Relaxed structures: Mn3AlC

In Mn3AlC, every Al atom was replaced by Ga or Ge. Each began in the structure of Mn3AlC, and the atoms and the lattice relaxed within its symmetry.

Mn3GaC (Pm-3m), held on the lattice of Mn3AlC, spin-polarized, relaxed in PBEsol (VASP):
{"group": "Pm-3m", "cell": {"a": 3.759}, "sites": [["C", "1b", 0.5, 0.5, 0.5], ["Ga", "1a", 0, 0, 0], ["Mn", "3c", 0, 0.5, 0.5]]}
